NaRuFeP2 (F222)

This crystal was built from SrRuFeP2 (I-4m2) by replacing Sr by Na, then rearranging the Fe and Ru atoms into a pattern of space group F222.

Method
The geometry is from r2SCAN (VASP, 450 eV cutoff) under symmetry constraints. Values from PBEsol (VASP) and the machine-learned potential PET-OMat-S follow a separate relaxation.

Computing times, on virtual CPUs of a shared AMD EPYC server
Method | k-points | One run
r2SCAN (VASP) | 7×7×7 | not given
r2SCAN (GPAW) | 7×7×7 | 14 min on 8 CPUs
PBEsol (VASP) | 7×7×7 | not given
v2-sregTM (VASP) | 7×7×7 | not given
LAK (VASP) | 7×7×7 | not given
PET-OMat-S | n/a | under 1 s on 1 CPU
PBEsol+DMFT (w2dynamics) | 8×8×8 | not given
One run is the wall time to compute the 15-atom cell from scratch, at fixed geometry with those k-points, plus any analysis of its bands, orbitals and charges, which differs between methods. DMFT's k-points and times are for primitive cells, which can have fewer atoms, and one run covers its bands and all the iterations of its loop.

The properties listed below are for a state with no moment on Fe. The formation energy's elemental references include orthorhombic P. The density of states is a broadened average over interpolated bands, and can be 20% or more from the value at the Fermi level itself.

Structure
Orthorhombic, F222 (No. 22), with a = 5.514 Å, b = 9.493 Å, c = 16.597 Å
P 16k (0.016, 0.133, 0.1667), 8f (0, 0.369, 0)
Fe 8h (1/4, 1/4, 0.0834), 4c (1/4, 1/4, 1/4)
Ru 4d (1/4, 1/4, 3/4), 8h (1/4, 1/4, 0.5830)
Na 8g (0, 0, 0.3329), 4a (0, 0, 0)

Properties
Property | Method and value
Formation energy (eV/atom) | r2SCAN gives −0.527, PBEsol gives −0.585, PET-OMat-S gives −0.557
Volume per atom (Å³) | r2SCAN gives 14.48, PBEsol gives 14.30, PET-OMat-S gives 14.77
Bulk modulus (GPa) | PET-OMat-S gives 88
Density of states within 0.4 eV of E_F (states/eV per atom) | r2SCAN gives 0.50, PBEsol gives 0.53

It has no band gap in r2SCAN, and the states at the Fermi level are mainly Fe d and Ru d. Dynamical mean-field theory (PBEsol+DMFT in w2dynamics; U = 6.6 eV and J = 0.82 eV on Fe d; U = 4.7 eV and J = 0.62 eV on Ru d; a static U of 2 eV on P p) describes the paramagnet at 600 K. Such results depend on U and J, and some true Mott insulators stay metals. The paramagnet is a Fermi liquid. It has a mass enhancement of 1.3 and no large unscreened d moment.

Stability
At 0 K, PET-OMat-S finds no imaginary vibration in a supercell of 60 atoms. In r2SCAN another ordering, of space group C2, lies 2 meV/atom lower.